Relaxed structures: Al2O3

Biaxial strain was applied to Al2O3 in the (0001) plane. Positive strain is tensile. The atoms and the rest of the lattice relaxed, so that the only stress is the imposed one.

Al2O3 (R3m), relaxed in PBE (Quantum ESPRESSO):
{"group": "R3m", "cell": {"a": 3.04, "c": 17.526}, "sites": [["Al", "3a", 0, 0, 0.1929], ["Al", "3a", 0, 0, 0.6932], ["O", "3a", 0, 0, 0.0282], ["O", "3a", 0, 0, 0.5821], ["O", "3a", 0, 0, 0.8066]]}

Al2O3 (R3m), -1% biaxial strain in the (0001) plane, relaxed in PBE (Quantum ESPRESSO):
{"group": "R3m", "cell": {"a": 3.01, "c": 17.613}, "sites": [["Al", "3a", 0, 0, 0.3069], ["Al", "3a", 0, 0, 0.8069], ["O", "3a", 0, 0, 0.1936], ["O", "3a", 0, 0, 0.4177], ["O", "3a", 0, 0, 0.9718]]}

Al2O3 (R3m), -2% biaxial strain in the (0001) plane, relaxed in PBE (Quantum ESPRESSO):
{"group": "R3m", "cell": {"a": 2.98, "c": 17.697}, "sites": [["Al", "3a", 0, 0, 0.3071], ["Al", "3a", 0, 0, 0.8069], ["O", "3a", 0, 0, 0.1937], ["O", "3a", 0, 0, 0.4175], ["O", "3a", 0, 0, 0.9718]]}

Al2O3 (R3m), -3% biaxial strain in the (0001) plane, relaxed in PBE (Quantum ESPRESSO):
{"group": "R3m", "cell": {"a": 2.949, "c": 17.782}, "sites": [["Al", "3a", 0, 0, 0.3076], ["Al", "3a", 0, 0, 0.807], ["O", "3a", 0, 0, 0.1937], ["O", "3a", 0, 0, 0.4172], ["O", "3a", 0, 0, 0.9715]]}

Al2O3 (R3m), -3% biaxial strain in the (0001) plane, relaxed in PBEsol (VASP):
{"group": "R3m", "cell": {"a": 2.927, "c": 17.57}, "sites": [["Al", "3a", 0, 0, 0.3071], ["Al", "3a", 0, 0, 0.8068], ["O", "3a", 0, 0, 0.1941], ["O", "3a", 0, 0, 0.4173], ["O", "3a", 0, 0, 0.9718]]}

Al2O3 (R3m), -3% biaxial strain in the (0001) plane, relaxed in r2SCAN (VASP):
{"group": "R3m", "cell": {"a": 2.912, "c": 17.561}, "sites": [["Al", "3a", 0, 0, 0.1933], ["Al", "3a", 0, 0, 0.693], ["O", "3a", 0, 0, 0.028], ["O", "3a", 0, 0, 0.5827], ["O", "3a", 0, 0, 0.806]]}

Al2O3 (R3m), -3% biaxial strain in the (0001) plane, other dimensions held, relaxed in PBE (Quantum ESPRESSO):
{"group": "R3m", "cell": {"a": 2.949, "c": 17.526}, "sites": [["Al", "3a", 0, 0, 0.3069], ["Al", "3a", 0, 0, 0.8068], ["O", "3a", 0, 0, 0.194], ["O", "3a", 0, 0, 0.4174], ["O", "3a", 0, 0, 0.9718]]}
